Trigonal KAu3S2 from first principles

KAu3S2 was modelled from NaCu3Te2 (R3m) by replacing Te by S, then replacing Na by K, then replacing Cu by Au.

Method
VASP relaxed the cell in r2SCAN, with PBE PAW potentials (S, K_sv, Au), a 520 eV cutoff, Gaussian smearing of 0.1 eV. A copy was also relaxed with PBEsol (VASP) and the machine-learned potential MACE-MPA-0.

Computing times, on virtual CPUs of a shared Intel Xeon server
Method | k-points | One run
r2SCAN (VASP) | 10×10×10 | 4.1 min on 8 CPUs
PBEsol (VASP) | 10×10×10 | 4.5 min on 1 CPU
r2SCAN+rVV10 (VASP) | 10×10×10 | 13 min on 2 CPUs
r2SCAN-L (VASP) | 10×10×10 | 6.5 min on 2 CPUs
HSE06 (VASP) | 10×10×10 | 1.8 h on 16 CPUs
MACE-MPA-0 | n/a | under 1 s on 1 CPU
One run is the wall time to compute the 6-atom cell from scratch, at fixed geometry with those k-points, plus any analysis of its bands, orbitals and charges, which differs between methods. HSE06 (VASP) takes its exact exchange from every second k-point along each axis.

The cell's proportions changed by 28% as it relaxed. The formation energy's elemental references include the S8 molecule.

Structure
Trigonal, R-3m (No. 166, hexagonal axes), with a = 3.872 Å, c = 29.998 Å
K 3a (0, 0, 0)
Au 6c (0, 0, 0.1155), 3b (0, 0, 1/2)
S 6c (0, 0, 0.2576)

Stability
At 0 K, PBEsol finds no imaginary vibration at the zone centre, though local-orbital vdW-DF-C09 in the program SIESTA finds almost no stiffness against one strain.

Properties
Method | Formation energy (eV/atom) | Volume per atom (Å³) | Bulk modulus (GPa) | Highest TO phonon at Γ (cm⁻¹)
r2SCAN | −0.229 | 21.64 | n/a | n/a
PBEsol | −0.177 | 21.00 | n/a | 242
MACE-MPA-0 | −0.166 | 22.71 | 47 | 197

It has no band gap in r2SCAN. It has none in HSE06 either.